Relaxed structures: Co3Pd

Biaxial strain was applied to Co3Pd in the (0001) plane. Positive strain is tensile. Indices refer to the conventional cell of the ordered crystal (R-3m). On the cubic axes of the simpler crystal in which Co and Pd aren't told apart, (0001) is of the type {111}. The atoms and the rest of the lattice relaxed, so that the only stress is the imposed one.

Co3Pd (R-3m), -1% biaxial strain in the (0001) plane, spin-polarized, relaxed in PBEsol (VASP):
{"group": "R-3m", "cell": {"a": 2.531, "c": 24.787}, "sites": [["Co", "3b", 0, 0, 0.5], ["Co", "6c", 0, 0, 0.2449], ["Pd", "3a", 0, 0, 0]]}

Co3Pd (R-3m), -2% biaxial strain in the (0001) plane, spin-polarized, relaxed in PBEsol (VASP):
{"group": "R-3m", "cell": {"a": 2.505, "c": 24.944}, "sites": [["Co", "3b", 0, 0, 0.5], ["Co", "6c", 0, 0, 0.2449], ["Pd", "3a", 0, 0, 0]]}

Co3Pd (R-3m), -3% biaxial strain in the (0001) plane, spin-polarized, relaxed in PBEsol (VASP):
{"group": "R-3m", "cell": {"a": 2.48, "c": 25.105}, "sites": [["Co", "3b", 0, 0, 0.5], ["Co", "6c", 0, 0, 0.2449], ["Pd", "3a", 0, 0, 0]]}

Co3Pd (R-3m), -3% biaxial strain in the (0001) plane, other dimensions held, spin-polarized, relaxed in PBEsol (VASP):
{"group": "R-3m", "cell": {"a": 2.48, "c": 24.628}, "sites": [["Co", "3b", 0, 0, 0.5], ["Co", "6c", 0, 0, 0.245], ["Pd", "3a", 0, 0, 0]]}
